Relaxed structures: ZnS

One point defect at a time was put into ZnS: S vacancy (site 1 of 2); S interstitial; H interstitial. The perfect cell has 32 atoms. Its lattice was held, and the atoms relaxed.

A neutral S interstitial in ZnS (P63mc), 32-atom cell, relaxed in PBEsol (GPAW):
33
Lattice="7.5671 0 0 -3.7836 6.5533 0 0 0 12.3886" pbc="T T T"
Zn 5.648 3.3 0.008
Zn 0.014 0.05 0.057
Zn 1.864 3.334 0.089
S 4 0.161 2.18
S -1.905 3.327 2.297
S 0.09 0.08 2.363
S 1.861 3.356 2.402
Zn -1.675 5.595 2.77
Zn 3.765 2.265 3.126
Zn -0.041 2.26 3.17
Zn 1.981 5.54 3.17
S -0.927 5.137 4.913
S 4.598 4.943 5.26
S 3.486 2.011 5.429
S -0.188 2.17 5.506
S 1.848 5.481 5.496
Zn 1.718 3.29 6.215
Zn 5.352 3.031 6.324
Zn 3.773 0.001 6.374
Zn 7.459 0.099 6.368
S 1.838 3.301 8.535
S 3.721 0.005 8.625
S 7.544 0.016 8.628
S 5.599 3.286 8.579
Zn 5.646 1.109 9.326
Zn -0.048 4.35 9.337
Zn 1.845 1.153 9.372
Zn 3.713 4.377 9.363
S 5.731 1.144 11.604
S -0.02 4.403 11.644
S 1.9 1.157 11.673
S 3.752 4.414 11.675
Zn 3.836 0.066 12.3

A neutral H interstitial in ZnS (P63mc), 32-atom cell, spin-polarized, relaxed in PBEsol (GPAW):
{"group": "P3m1", "cell": {"a": 7.567, "c": 12.389}, "sites": [["H", "1b", "1/3", "2/3", 0.3515], ["S", "1a", 0, 0, 0.9348], ["S", "1b", "1/3", "2/3", 0.4814], ["S", "1c", "2/3", "1/3", 0.1837], ["S", "1c", "2/3", "1/3", 0.6821], ["S", "3d", 0.1629, 0.3258, 0.1778], ["S", "3d", 0.1642, 0.3283, 0.689], ["S", "3d", 0.3328, 0.1664, 0.4325], ["S", "3d", 0.5005, 0.0011, 0.9332], ["Zn", "1a", 0, 0, 0.7519], ["Zn", "1b", "1/3", "2/3", 0.2177], ["Zn", "1c", "2/3", "1/3", 0.4958], ["Zn", "1c", "2/3", "1/3", 0.9965], ["Zn", "3d", 0.1596, 0.3192, 0.5031], ["Zn", "3d", 0.166, 0.332, 0.9923], ["Zn", "3d", 0.3331, 0.1666, 0.2442], ["Zn", "3d", 0.5004, 0.0007, 0.746]]}
